Relaxed structures: LaAlGe

In LaAlGe, every Al atom was replaced by Mg, Ir or Pt. Each began in the structure of LaAlGe, and the atoms and the lattice relaxed within its symmetry.

LaAlGe (I41md), relaxed in r2SCAN (VASP):
{"group": "I4_1md", "cell": {"a": 4.373, "c": 14.754}, "sites": [["Al", "4a", 0, 0, 0.8329], ["Ge", "4a", 0, 0, 0.6659], ["La", "4a", 0, 0, 0.2497]]}

LaMgGe (I41md), relaxed in r2SCAN (VASP):
{"group": "I4_1md", "cell": {"a": 4.465, "c": 15.599}, "sites": [["Ge", "4a", 0, 0, 0.666], ["La", "4a", 0, 0, 0.2501], ["Mg", "4a", 0, 0, 0.8324]]}

LaMgGe (I41md), relaxed in PBE (Quantum ESPRESSO):
{"group": "I4_1md", "cell": {"a": 4.461, "c": 15.721}, "sites": [["Ge", "4a", 0, 0, 0.6665], ["La", "4a", 0, 0, 0.2496], ["Mg", "4a", 0, 0, 0.8324]]}

LaIrGe (I41md), relaxed in PBE (Quantum ESPRESSO):
{"group": "I4_1md", "cell": {"a": 4.382, "c": 14.349}, "sites": [["Ge", "4a", 0, 0, 0.6657], ["Ir", "4a", 0, 0, 0.8378], ["La", "4a", 0, 0, 0.245]]}

LaMgGe (I41md), held on the lattice of LaAlGe, relaxed in r2SCAN (VASP):
{"group": "I4_1md", "cell": {"a": 4.373, "c": 14.754}, "sites": [["Ge", "4a", 0, 0, 0.6642], ["La", "4a", 0, 0, 0.2516], ["Mg", "4a", 0, 0, 0.8327]]}

LaMgGe (I41md), held on the lattice of LaAlGe, relaxed in PBE (Quantum ESPRESSO):
{"group": "I4_1md", "cell": {"a": 4.372, "c": 14.845}, "sites": [["Ge", "4a", 0, 0, 0.6645], ["La", "4a", 0, 0, 0.2513], ["Mg", "4a", 0, 0, 0.8327]]}
